Crystal record: Mn3Pd4NiGe2 (R-3m)

The starting structure is that of Mn3Pd5Sn2 (R-3m), with the Pd on one of its sites replaced by Ni, and Sn replaced by Ge.

VASP relaxed the atoms and the lattice in PBE, with PBE PAW potentials (Mn_pv, Ni_pv, Ge_d, Pd), a 520 eV cutoff, Gaussian smearing of 0.1 eV and 7×7×7 k-points along the computed cell's own vectors. The spins are collinear and spin–orbit coupling is left out, so no moment has an orbital part. An atom's moment is the part within a sphere round it, so the atoms' moments needn't add up to the cell's. In a test, such moments on V to Ni lay typically 0.2 to 0.4 μB from measured ordered moments. In a test, a search of spin orders like the one below ended with antiparallel spins for three in four known antiferromagnets, and with parallel ones for seven in eight ferromagnets.

Computing times, on virtual CPUs of a shared Intel Xeon server
Method | k-points | Work | Runs | Total CPU time
PBE (VASP) | 7×7×7 | 1 cell of 20 atoms, relaxed | 5 | 13 h
A total includes any relaxation, mostly from another method's geometry, and further runs for band edges, spin states, other properties or references, whose cells and meshes can differ.

A machine-learned potential finds that the relaxed structure, once disturbed, distorts and gains about 15 meV per atom or more. The PBE formation energy is against the pure elements, each relaxed by the same method, and has no fitted corrections. In a test on known compounds, such values lay typically 0.05 eV per atom from measured enthalpies, and over 0.18 in one case of ten. It doesn't show whether the crystal is stable against other compounds.

Net spin moment of the 20-atom cell: PBE gives 25.24 μB
Formation energy: PBE gives −0.232 eV/atom
Volume: PBE gives 14.57 Å³ per atom

In PBE the state given has parallel spins, and no gap or one of under 0.1 eV. Its spins started with sizes of 4 μB on Mn and 1.5 μB on Ni. The crystal was first relaxed from a start with parallel spins, and two other patterns of signs were then tried at that geometry. The first state is the one given. The nearest other had antiparallel spins that don't cancel, with a net moment of 17.24 μB for this cell, and lay 9 meV per atom of Mn or Ni above it. So small a difference leaves the true order open. The relaxation kept the symmetry of the atoms and their starting spins. Any distortions of under 0.02 Å were then averaged out.

The crystal is trigonal, R-3m (No. 166, hexagonal axes), with a = 4.333 Å, c = 53.762 Å. These and the sites are of the conventional cell, and the computed one has 20 atoms.

Element | Site | Position | Spin moment in PBE (μB)
Mn | 6c | 0, 0, 0.0977 | 3.80
Mn | 3b | 0, 0, 1/2 | 3.83
Mn | 6c | 0, 0, 0.2999 | 3.78
Mn | 3a | 0, 0, 0 | 3.90
Ni | 6c | 0, 0, 0.0495 | 0.36
Ge | 6c | 0, 0, 0.3980 | −0.04
Ge | 6c | 0, 0, 0.2001 | −0.04
Pd | 6c | 0, 0, 0.2512 | 0.10
Pd | 6c | 0, 0, 0.4494 | 0.07
Pd | 6c | 0, 0, 0.1481 | 0.06
Pd | 6c | 0, 0, 0.3502 | 0.25